Relaxed structures: RuCo3Si4

A uniaxial stress strained RuCo3Si4 along [1-100]. Positive strain is tensile. Indices refer to the conventional cell of the ordered crystal (R3). On the cubic axes of the simpler crystal in which Co and Ru aren't told apart, [1-100] is of the type <211>. The atoms and the rest of the lattice relaxed, so that the only stress is the imposed one.

RuCo3Si4 (R3), -0.5% uniaxial strain along [1-100], spin-polarized, relaxed in PBEsol (VASP):
8
Lattice="1.8158 3.1637 2.6029 -3.6293 -0.0003 2.6016 1.8159 -3.1645 2.6038" pbc="T T T"
Si 0.001 -0.001 1.276
Co 1.257 -0.883 2.976
Co -1.387 -0.652 2.974
Co 0.135 1.533 2.974
Si -0.207 -1.552 4.771
Si 1.44 0.595 4.773
Si -1.232 0.957 4.771
Ru 0.003 -0.002 6.717

RuCo3Si4 (R3), +0.5% uniaxial strain along [1-100], spin-polarized, relaxed in PBEsol (VASP):
8
Lattice="1.8324 3.1554 2.595 -3.6674 0.0004 2.5964 1.8325 -3.1547 2.5941" pbc="T T T"
Si -0.001 0.001 1.275
Co 1.267 -0.88 2.964
Co -1.402 -0.652 2.966
Co 0.13 1.534 2.966
Si -0.211 -1.55 4.758
Si 1.456 0.594 4.757
Si -1.245 0.956 4.759
Ru -0.003 0.002 6.698

RuCo3Si4 (R3), +1% uniaxial strain along [1-100], spin-polarized, relaxed in PBEsol (VASP):
8
Lattice="1.8405 3.1512 2.5911 -3.6866 0.0009 2.594 1.8408 -3.15 2.5894" pbc="T T T"
Si -0.002 0.001 1.275
Co 1.273 -0.879 2.957
Co -1.41 -0.652 2.962
Co 0.127 1.535 2.962
Si 1.463 0.593 4.749
Si -0.214 -1.549 4.751
Si -1.252 0.955 4.753
Ru -0.006 0.003 6.688

RuCo3Si4 (R3), +1% uniaxial strain along [1-100], other dimensions held, spin-polarized, relaxed in PBEsol (VASP):
8
Lattice="1.8424 3.1596 2.5989 -3.6848 0 2.5989 1.8424 -3.1596 2.5989" pbc="T T T"
Si -0.001 0 1.279
Co 1.276 -0.879 2.966
Co -1.407 -0.656 2.969
Co 0.127 1.537 2.97
Si -0.212 -1.553 4.765
Si 1.466 0.593 4.763
Si -1.248 0.957 4.765
Ru -0.001 0.001 6.71
